Crystal record: Be3Zn2S5 (R3m)

Be3Zn2S5 was modelled from Cd3Zn2S5 (R3m; itself made from CdS by substitution) by replacing Cd by Be.

How was it computed?
We optimised the atoms and lattice with plane-wave r2SCAN in our DFT code, keeping the symmetry. We then ran the hybrid HSE06 (our DFT code) on the result. For comparison we relaxed it with PBEsol (our DFT code).

Computing times, on virtual CPUs of a shared Intel Xeon server
Method | k-points | One run
r2SCAN (our DFT code) | 8×8×8 | 5.5 min on 2 CPUs
PBEsol (our DFT code) | 8×8×8 | 4.1 min on 1 CPU
r2SCAN+D3(BJ)-ATM (our DFT code) | 8×8×8 | 2.8 min on 1 CPU
TASK (VASP) | 8×8×8 | not given
HSE12 (our DFT code) | 4×4×4 | 3.9 min on 1 CPU
HSE06 (our DFT code) | 4×4×4 | 3.6 min on 1 CPU
One run is the wall time to compute the 10-atom cell from scratch, at fixed geometry with those k-points, plus any analysis of its bands, orbitals and charges, which differs between methods.

The formation energy's elemental references include the S8 molecule.

Where are the atoms?
The crystal is trigonal (R3m). Its primitive cell in POSCAR format:
Be3Zn2S5
1.0
-3.5904 0 0
1.7952 -3.1094 0
1.7952 1.0365 14.7573
S Zn Be
5 2 3
Direct
0.9012 0.9506 0.8519
0.0879 0.544 0.6319
0.2964 0.1482 0.4445
0.5046 0.7523 0.2569
0.7136 0.3568 0.0703
0.0052 0.0026 0.0078
0.1925 0.5962 0.7887
0.3913 0.1956 0.5869
0.5995 0.7997 0.3992
0.8079 0.404 0.2119

Be has 4 S at 2.09 to 2.18 Å; Zn has 4 S at 2.27 to 2.31 Å.

What is known of its stability?
At 0 K, r2SCAN finds no imaginary vibration at the zone centre.

What does the calculation predict?
Property | Method and value
Band gap (eV) | r2SCAN gives 3.04, HSE06 gives 3.65, PBEsol gives 2.40
Formation energy (eV/atom) | r2SCAN gives −1.094, PBEsol gives −0.952
Volume per atom (Å³) | r2SCAN gives 16.48, PBEsol gives 16.16
Mean static permittivity | r2SCAN gives 7.8, PBEsol gives 8.1
Harmonic-mean electron mass (m_e) | r2SCAN gives 0.397, PBEsol gives 0.397

In r2SCAN the gap is indirect; the valence edge is mainly S p.